Relaxed structures: TaNbW14

One point defect at a time was put into TaNbW14: Ta-on-W antisite (site 2 of 6); W vacancy (site 3 of 6); Ta-on-W antisite (site 4 of 6). The perfect cell has 32 atoms. Its lattice was held, and the atoms relaxed.

TaNbW14 (Cmmm), relaxed in r2SCAN:
{"group": "Cmmm", "cell": {"a": 6.359, "b": 9.023, "c": 8.987}, "sites": [["Nb", "2b", 0, 0.5, 0], ["Ta", "2a", 0, 0, 0], ["W", "2c", 0, 0.5, 0.5], ["W", "2d", 0, 0, 0.5], ["W", "4e", 0.25, 0.25, 0], ["W", "4f", 0.25, 0.25, 0.5], ["W", "8n", 0, 0.2495, 0.2513], ["W", "8o", 0.2497, 0.5, 0.2542]]}

TaNbW14 (Cmmm), relaxed in PBEsol:
{"group": "Cmmm", "cell": {"a": 6.331, "b": 8.979, "c": 8.936}, "sites": [["Nb", "2b", 0, 0.5, 0], ["Ta", "2a", 0, 0, 0], ["W", "2c", 0, 0.5, 0.5], ["W", "2d", 0, 0, 0.5], ["W", "4e", 0.25, 0.25, 0], ["W", "4f", 0.25, 0.25, 0.5], ["W", "8n", 0, 0.2496, 0.2512], ["W", "8o", 0.2497, 0.5, 0.2538]]}

A neutral Ta-on-W antisite (site 2 of 6) in TaNbW14 (Cmmm), 32-atom cell, relaxed in r2SCAN:
{"group": "Immm", "cell": {"a": 6.359, "b": 9.023, "c": 17.974}, "sites": [["Nb", "4j", 0, 0.5, 0.2497], ["Ta", "2c", 0, 0, 0.5], ["Ta", "4i", 0, 0, 0.25], ["W", "2a", 0, 0, 0], ["W", "2b", 0, 0.5, 0.5], ["W", "2d", 0, 0.5, 0], ["W", "8k", 0.25, 0.25, 0.25], ["W", "8l", 0, 0.249, 0.1245], ["W", "8l", 0, 0.2497, 0.3755], ["W", "8m", 0.2485, 0.5, 0.1236], ["W", "8m", 0.2497, 0.5, 0.3768], ["W", "8n", 0.2489, 0.2483, 0]]}

A neutral Ta-on-W antisite (site 2 of 6) in TaNbW14 (Cmmm), 32-atom cell, relaxed in PBEsol:
{"group": "Immm", "cell": {"a": 6.331, "b": 8.979, "c": 17.873}, "sites": [["Nb", "4j", 0, 0.5, 0.2497], ["Ta", "2c", 0, 0, 0.5], ["Ta", "4i", 0, 0, 0.25], ["W", "2a", 0, 0, 0], ["W", "2b", 0, 0.5, 0.5], ["W", "2d", 0, 0.5, 0], ["W", "8k", 0.25, 0.25, 0.25], ["W", "8l", 0, 0.2491, 0.1245], ["W", "8l", 0, 0.2499, 0.3754], ["W", "8m", 0.2486, 0.5, 0.1238], ["W", "8m", 0.2497, 0.5, 0.3766], ["W", "8n", 0.249, 0.2484, 0]]}

A neutral W vacancy (site 3 of 6) in TaNbW14 (Cmmm), 32-atom cell, relaxed in r2SCAN:
{"group": "C2/m", "cell": {"a": 11.038, "b": 17.974, "c": 6.359, "beta": 125.17}, "sites": [["Nb", "4i", 0.2448, 0.5, 0.4999], ["Ta", "4i", 0.2446, 0.5, 0.9896], ["W", "2a", 0, 0, 0], ["W", "2b", 0, 0.5, 0], ["W", "2c", 0, 0, 0.5], ["W", "4e", 0.25, 0.25, 0], ["W", "4f", 0.25, 0.25, 0.5], ["W", "4g", 0, 0.2502, 0], ["W", "4h", 0, 0.2497, 0.5], ["W", "8j", 0.0005, 0.1252, 0.7497], ["W", "8j", 0.0008, 0.3749, 0.7478], ["W", "8j", 0.2484, 0.3735, 0.2486], ["W", "8j", 0.2489, 0.3725, 0.7486]]}

A neutral W vacancy (site 3 of 6) in TaNbW14 (Cmmm), 32-atom cell, relaxed in PBEsol:
{"group": "C2/m", "cell": {"a": 10.986, "b": 17.873, "c": 6.331, "beta": 125.19}, "sites": [["Nb", "4i", 0.2451, 0, 0.4999], ["Ta", "4i", 0.2446, 0, 0.9896], ["W", "2a", 0, 0, 0], ["W", "2b", 0, 0.5, 0], ["W", "2d", 0, 0.5, 0.5], ["W", "4e", 0.25, 0.25, 0], ["W", "4f", 0.25, 0.25, 0.5], ["W", "4g", 0, 0.2496, 0], ["W", "4h", 0, 0.2503, 0.5], ["W", "8j", 0.0005, 0.3747, 0.7499], ["W", "8j", 0.0007, 0.1249, 0.7475], ["W", "8j", 0.2485, 0.1263, 0.2487], ["W", "8j", 0.249, 0.1273, 0.7486]]}

A neutral Ta-on-W antisite (site 4 of 6) in TaNbW14 (Cmmm), 32-atom cell, relaxed in r2SCAN:
{"group": "C2/m", "cell": {"a": 11.038, "b": 17.974, "c": 6.359, "beta": 125.17}, "sites": [["Nb", "4f", 0.25, 0.25, 0.5], ["Ta", "2c", 0, 0, 0.5], ["Ta", "4e", 0.25, 0.25, 0], ["W", "2a", 0, 0, 0], ["W", "2b", 0, 0.5, 0], ["W", "2d", 0, 0.5, 0.5], ["W", "4g", 0, 0.2497, 0], ["W", "4h", 0, 0.2501, 0.5], ["W", "4i", 0.2484, 0.5, 0.9973], ["W", "4i", 0.2484, 0.5, 0.4995], ["W", "8j", 0.0005, 0.1251, 0.7516], ["W", "8j", 0.0005, 0.3754, 0.7504], ["W", "8j", 0.2493, 0.377, 0.7491], ["W", "8j", 0.2498, 0.3769, 0.2501]]}

A neutral Ta-on-W antisite (site 4 of 6) in TaNbW14 (Cmmm), 32-atom cell, relaxed in PBEsol:
{"group": "C2/m", "cell": {"a": 10.986, "b": 17.873, "c": 6.331, "beta": 125.19}, "sites": [["Nb", "4f", 0.25, 0.25, 0.5], ["Ta", "2d", 0, 0.5, 0.5], ["Ta", "4e", 0.25, 0.25, 0], ["W", "2a", 0, 0, 0], ["W", "2b", 0, 0.5, 0], ["W", "2c", 0, 0, 0.5], ["W", "4g", 0, 0.2503, 0], ["W", "4h", 0, 0.25, 0.5], ["W", "4i", 0.2485, 0, 0.4995], ["W", "4i", 0.2485, 0, 0.9976], ["W", "8j", 0.0004, 0.3749, 0.7514], ["W", "8j", 0.0004, 0.1246, 0.7504], ["W", "8j", 0.2494, 0.1232, 0.7491], ["W", "8j", 0.2497, 0.1233, 0.25]]}
